Relaxed structures: SiO2

The outermost plane of O on both faces of a (100) film of SiO2 was replaced by S or Se. The film has 15 atoms in its cell. They relaxed, at the in-plane lattice that an earlier step gave it.

A (100) film of SiO2, about 10 Å thick, relaxed in PBEsol (VASP):
15
Lattice="4.2098 0 0 0 2.6933 0 0 0 23.0163" pbc="T T F"
O 3.636 1.347 6.421
Si 4.115 0 7.335
O 0.934 1.347 8.081
O 2.963 0 8.626
Si 2.101 1.347 9.411
O 1.288 0 10.221
O 3.391 1.347 10.699
Si 0 0 11.508
O 0.819 1.347 12.317
O 2.922 0 12.795
Si 2.109 1.347 13.605
O 1.246 0 14.39
O 3.276 1.347 14.936
Si 0.095 0 15.681
O 0.573 1.347 16.595

A (100) film of SiO2, about 10 Å thick, with S for the outermost O, relaxed in PBEsol (VASP):
15
Lattice="4.2098 0 0 0 2.6933 0 0 0 23.2372" pbc="T T F"
S 3.563 1.347 5.993
Si 4.157 0 7.442
O 0.889 1.347 8.204
O 2.949 0 8.729
Si 2.103 1.347 9.522
O 1.288 0 10.333
O 3.392 1.347 10.808
Si 0 0 11.619
O 0.818 1.347 12.429
O 2.922 0 12.904
Si 2.107 1.347 13.715
O 1.261 0 14.509
O 3.32 1.347 15.033
Si 0.053 0 15.795
S 0.647 1.347 17.244

A (100) film of SiO2, about 10 Å thick, with Se for the outermost O, relaxed in PBEsol (VASP):
15
Lattice="4.2098 0 0 0 2.6933 0 0 0 23.2372" pbc="T T F"
Se 3.27 1.347 5.729
Si 4.194 0 7.437
O 0.855 1.347 8.22
O 2.936 0 8.719
Si 2.106 1.347 9.523
O 1.29 0 10.338
O 3.395 1.347 10.805
Si 0 0 11.619
O 0.815 1.347 12.433
O 2.92 0 12.899
Si 2.104 1.347 13.714
O 1.274 0 14.519
O 3.355 1.347 15.017
Si 0.016 0 15.8
Se 0.94 1.347 17.508
